IrPd3 (P-6m2)

This crystal was derived from IrRh3 (P-6m2; itself made from Rh by substitution) by replacing Rh by Pd.

How was it computed?
We optimised the atoms and lattice with plane-wave LDA in GPAW, keeping the symmetry. For comparison we relaxed it with the machine-learned potential SevenNet-l3i5.

Computing times, on virtual CPUs of a shared server
Method | k-points | One run
LDA (GPAW) | 15×15×2 | 2 min on 8 CPUs
LAK (VASP) | 15×15×2 | not given
SevenNet-l3i5 | n/a | under 1 s on 1 CPU
One run is the wall time to compute the 8-atom cell from scratch, at fixed geometry with those k-points, plus any analysis of its bands, orbitals and charges, which differs between methods.

The density of states is a broadened average over interpolated bands, and can be 20% or more from the value at the Fermi level itself.

Where are the atoms?
The crystal is hexagonal (P-6m2). Its primitive cell in extended XYZ format, in Å:
8
Lattice="2.7024 0 0 -1.3512 2.3403 0 0 0 17.774" pbc="T T T"
Pd 0 1.56 13.281
Pd 0 0 15.532
Pd 1.351 0.78 0
Pd 0 0 2.242
Pd 0 1.56 4.493
Pd 1.351 0.78 8.887
Ir 0 0 11.096
Ir 0 0 6.678

What does the calculation predict?
Property | Method and value
Formation energy (eV/atom) | LDA gives 0.084, SevenNet-l3i5 gives 0.073
Volume per atom (Å³) | LDA gives 14.05, SevenNet-l3i5 gives 15.21
Bulk modulus (GPa) | SevenNet-l3i5 gives 199
Density of states at E_F (states/eV per atom) | LDA gives 1.76

It has no band gap in LDA, and the states at the Fermi level are mainly Pd d and Ir d.

What is known of its stability?
At 0 K, SevenNet-l3i5 finds no imaginary vibration in a supercell of 32 atoms. In LDA it is unstable against its elements.